Computed properties of Sn2Ge2S5Se3 (Cm)

Sn2Ge2S5Se3 was modelled from Sn4S5Se3 (Cm; itself made from SnS2 by substitution) by replacing 50% of the Sn by Ge in an ordered pattern.

How was it computed?
PBEsol: plane-wave DFT (VASP), gave the structure
SevenNet-l3i5: machine-learned potential, relaxed for itself
SCAN: meta-GGA DFT (GPAW), at the PBEsol geometry

Computing times, on virtual CPUs of a shared server
Method | k-points | One run
PBEsol (VASP) | 5×5×5 | not given
SCAN (GPAW) | 5×5×5 | 3.8 min on 8 CPUs
SevenNet-l3i5 | n/a | under 1 s on 1 CPU
One run is the wall time to compute the 12-atom cell from scratch, at fixed geometry with those k-points, plus any analysis of its bands, orbitals and charges, which differs between methods.

The density of states is a broadened average over interpolated bands, and can be 20% or more from the value at the Fermi level itself. The orbitals' densities at the program's own Fermi level add up to more than the PBEsol density of states. Two such values in three are over 10% too low, and some by half. The formation energy's elemental references include the S8 molecule.

Where are the atoms?
The crystal is monoclinic, Cm (No. 8), with a = 12.530 Å, b = 7.129 Å, c = 7.347 Å, β = 125.2°. Its sites are S 4b (0.1131, 0.248, 0.615), 4b (0.1386, 0.248, 0.141), 2a (0.8781, 0, 0.608); Se 2a (0.3650, 0, 0.119), 2a (0.3641, 0, 0.616), 2a (0.8876, 0, 0.138); Ge 4b (0.3749, 0.252, 0.377); Sn 2a (0.6255, 0, 0.877), 2a (0.6263, 0, 0.377).

What does the calculation predict?
Property | Method and value
Band gap (eV) | PBEsol gives 0.00, SCAN gives 0.11
Formation energy (eV/atom) | PBEsol gives −0.288, SevenNet-l3i5 gives −0.247
Volume per atom (Å³) | PBEsol gives 22.34, SevenNet-l3i5 gives 23.88
Bulk modulus (GPa) | SevenNet-l3i5 gives 36
Density of states within 0.4 eV of E_F (states/eV per atom) | PBEsol gives 0.14

It has no band gap in PBEsol, and the states at the Fermi level are mainly S p and Se p.

What is known of its stability?
At 0 K, SevenNet-l3i5 finds no imaginary vibration at the zone centre. Its PBEsol energy of mixing from Sn4S5Se3 and Ge4S5Se3 in the Cm structure is +11 meV/atom.